Relaxed structures from a DFT study of In2O3 (Ia-3) with Al on 3.12% of the In sites (9.5×10²⁰ cm⁻³); periodic array of neutral dopants, site beside 6 O, at the undoped r2SCAN lattice

They can include metastable forms, forms that only their symmetry keeps from distorting, and reference structures, such as a clean host or a free molecule. Many lattices were held, and may come from another functional.

A doped cell (1 Al, 31 In and 48 O atoms), relaxed in r2SCAN on the undoped crystal's lattice:
80
Lattice="10.1568 0 0 0 10.1568 0 0 0 10.1568" pbc="T T T"
In 10.152 0.002 0.001
In 2.538 2.877 0.004
O 1.415 6.408 0.949
O 3.654 1.336 0.971
O 6.507 3.728 0.993
O 8.729 8.798 0.95
O 9.174 1.435 1.338
O 0.949 3.654 1.335
O 6.058 6.494 1.304
O 4.105 8.725 1.339
O 6.416 0.969 1.416
O 3.742 4.11 1.415
O 8.819 6.03 1.403
O 1.34 9.183 1.42
In 5.08 2.544 2.21
In 10.151 7.613 2.184
In 2.878 0 2.539
In 7.951 0 2.539
In 2.196 5.078 2.539
In 7.277 5.078 2.539
In 10.151 2.544 2.894
In 5.08 7.613 2.868
O 1.34 0.974 3.658
O 4.105 1.431 3.74
O 8.819 4.127 3.675
O 3.742 6.047 3.664
O 0.949 6.503 3.743
O 9.174 8.722 3.741
O 6.416 9.188 3.663
O 6.058 3.662 3.774
O 8.729 1.359 4.128
O 1.415 3.748 4.129
O 6.507 6.429 4.086
O 3.654 8.82 4.107
In 5.075 0.013 5.08
In 2.544 2.21 5.088
In 7.643 2.931 5.131
In 5.13 5.099 5.117
In 10.125 5.104 5.111
In 2.538 7.28 5.074
In 7.611 7.937 5.105
In 10.152 10.155 5.078
O 6.507 1.374 6.056
O 3.706 3.747 6.053
O 1.407 8.812 6.054
O 8.588 6.337 6.179
O 0.946 1.446 6.416
O 4.112 6.507 6.421
O 6.041 8.75 6.418
O 3.733 0.987 6.509
O 9.142 3.793 6.515
O 1.339 6.058 6.502
O 8.811 9.17 6.507
O 6.549 4.201 6.608
In 5.121 2.571 7.28
In 10.123 7.588 7.288
In 2.188 0 7.618
In 7.271 0 7.618
In 2.886 5.078 7.618
Al 7.958 5.078 7.618
In 10.123 2.569 7.947
In 5.121 7.586 7.955
O 6.549 5.956 8.627
O 8.811 0.987 8.728
O 1.339 4.098 8.733
O 9.142 6.364 8.72
O 3.733 9.17 8.726
O 6.041 1.406 8.817
O 4.112 3.65 8.814
O 0.946 8.711 8.819
O 8.588 3.819 9.056
O 1.407 1.344 9.181
O 3.706 6.409 9.182
O 6.507 8.782 9.179
In 7.611 2.22 10.13
In 5.13 5.057 10.118
In 10.125 5.052 10.124
In 7.643 7.226 10.104
In 2.544 7.946 10.147
In 5.075 10.143 10.155

A doped cell (1 Al, 31 In and 48 O atoms), relaxed in r2SCAN on the undoped crystal's lattice:
80
Lattice="10.1568 0 0 0 10.1568 0 0 0 10.1568" pbc="T T T"
Al 0.001 0 0
In 5.078 0 0
In 7.67 2.14 0.031
In 2.511 2.854 0.012
In 0.001 5.078 0
In 5.078 5.078 0
O 8.86 8.891 0.814
O 3.685 1.352 0.961
O 6.523 3.723 0.969
O 1.426 6.459 0.956
O 9.344 1.297 1.266
O 6.057 6.518 1.332
O 4.068 8.74 1.337
O 1.266 9.343 1.297
O 6.46 0.956 1.425
O 0.962 3.685 1.352
O 3.731 4.109 1.422
O 8.82 6.09 1.417
In 0.033 7.672 2.141
In 5.093 2.543 2.196
In 2.855 0.012 2.511
In 2.197 5.093 2.543
In 7.284 5.088 2.532
In 8.018 10.126 2.487
In 0.013 2.511 2.855
In 5.07 7.625 2.873
O 8.825 4.101 3.639
O 6.434 9.187 3.633
O 1.353 0.961 3.686
O 4.109 1.423 3.73
O 6.054 3.658 3.737
O 3.738 6.055 3.658
O 0.97 6.523 3.723
O 9.201 8.732 3.698
O 8.741 1.338 4.069
O 1.423 3.731 4.109
O 6.5 6.42 4.102
O 3.64 8.825 4.101
In 0 0.001 5.079
In 5.079 0 5.078
In 2.544 2.196 5.093
In 7.625 2.874 5.069
In 0 5.079 5.078
In 5.079 5.079 5.078
In 2.532 7.284 5.088
In 7.614 7.961 5.064
O 8.735 6.426 6.048
O 6.517 1.332 6.056
O 3.658 3.738 6.054
O 1.417 8.819 6.09
O 9.187 3.634 6.433
O 4.103 6.499 6.419
O 6.048 8.735 6.426
O 3.723 0.969 6.523
O 0.957 1.425 6.46
O 6.42 4.103 6.499
O 1.332 6.057 6.518
O 8.805 9.196 6.472
In 5.088 2.532 7.282
In 10.144 7.645 7.303
In 2.874 5.069 7.625
In 7.961 5.064 7.613
In 7.302 10.145 7.645
In 2.14 0.031 7.671
In 10.125 2.486 8.017
In 5.064 7.614 7.96
O 1.338 4.068 8.74
O 6.426 6.048 8.734
O 3.697 9.2 8.731
O 6.088 1.416 8.818
O 4.101 3.64 8.824
O 9.196 6.471 8.804
O 8.891 0.814 8.859
O 0.813 8.86 8.891
O 8.731 3.698 9.2
O 3.634 6.434 9.187
O 6.471 8.804 9.195
O 1.296 1.265 9.344
In 7.646 7.302 10.144
In 2.486 8.016 10.125
